SrAgSeF (P4/nmm)

The starting structure is that of SrAgSF (P4/nmm), with S replaced by Se.

How was it computed?
We optimised the atoms and lattice with plane-wave PBE in Quantum ESPRESSO, keeping the symmetry. For comparison we relaxed it with the machine-learned potential SevenNet-0.

Computing times, on virtual CPUs of a shared server
Method | k-points | One run
PBE (Quantum ESPRESSO) | 6×6×3 | 2 min on 2 CPUs
r2SCAN+D3(BJ) (VASP) | 6×6×3 | not given
SevenNet-0 | n/a | under 1 s on 1 CPU
One run is the wall time to compute the 8-atom cell from scratch, at fixed geometry with those k-points, plus any analysis of its bands, orbitals and charges, which differs between methods.

Where are the atoms?
The crystal is tetragonal (P4/nmm). Its primitive cell in extended XYZ format, in Å:
8
Lattice="4.2021 0 0 0 4.2021 0 0 0 9.366" pbc="T T T"
F 2.101 2.101 0
F 0 0 0
Se 0 2.101 2.843
Se 2.101 0 6.523
Sr 0 2.101 7.972
Sr 2.101 0 1.394
Ag 2.101 2.101 4.683
Ag 0 0 4.683

Sr has 4 F at 2.52 and 4 Se at 3.31 Å.

What does the calculation predict?
Method | Formation energy (eV/atom) | Bulk modulus (GPa) | Shear modulus (GPa)
PBE | −2.038 | 52 | 25
SevenNet-0 | −2.030 | 52 | 20

What has been measured?
The measured lattice constant a is 4.1652 Å (quoted by Gudelli et al., 2015), while PBE gives 4.202 Å. The measured lattice constant c is 9.2552 Å (quoted by Gudelli et al., 2015), while PBE gives 9.366 Å.

What is known of its stability?
At 0 K, PBE finds no imaginary vibration at the zone centre.